Crystal record: MgHgS2 (Pmmn)

MgHgS2 was derived from MgCdS2 (Pmmn) by replacing Cd by Hg.

Method
Structure relaxed by r2SCAN in the program VASP. Relaxed separately: PBEsol (VASP) and the machine-learned potential PET-OMAD-S.

Computing times, on virtual CPUs of a shared Intel Xeon server
Method | k-points | One run
r2SCAN (VASP) | 11×8×5 | not given
r2SCAN (GPAW) | 11×8×5 | 7.6 min on 8 CPUs
PBEsol (VASP) | 11×8×5 | not given
MS-B86bl (VASP) | 11×8×5 | not given
HSE06 (VASP) | 10×8×6 | not given
PET-OMAD-S | n/a | under 1 s on 1 CPU
One run is the wall time to compute the 8-atom cell from scratch, at fixed geometry with those k-points, plus any analysis of its bands, orbitals and charges, which differs between methods. HSE06 (VASP) takes its exact exchange from every second k-point along each axis.

A machine-learned potential finds that this structure, once disturbed, distorts and gains at least 43 meV per atom. The formation energy's elemental references include the S8 molecule. The density of states is a broadened average over interpolated bands, and can be 20% or more from the value at the Fermi level itself.

Structure
The crystal is orthorhombic (Pmmn). Its primitive cell in fractional coordinates:
a, b, c = 3.837, 5.264, 7.762 Å; α, β, γ = 90°, 90°, 90°
Mg 0 0 0.1183
Mg 0.5 0.5 0.8817
S 0 0.5 0.1091
S 0.5 0 0.8909
S 0 0.5 0.6442
S 0.5 0 0.3558
Hg 0 0 0.6292
Hg 0.5 0.5 0.3708

Properties
Formation energy (eV/atom): r2SCAN gives −0.807, PBEsol gives −0.711, PET-OMAD-S gives −0.727
Volume per atom (Å³): r2SCAN gives 19.60, PBEsol gives 19.15, PET-OMAD-S gives 19.00
Density of states at E_F (states/eV per atom): r2SCAN gives 0.06, PBEsol gives 0.11
Highest phonon at Γ (cm⁻¹): PBEsol gives 279, PET-OMAD-S gives 284

It has no band gap in r2SCAN, and the states at the Fermi level are mainly S p.

Stability
At 0 K, PBEsol finds it unstable against strain.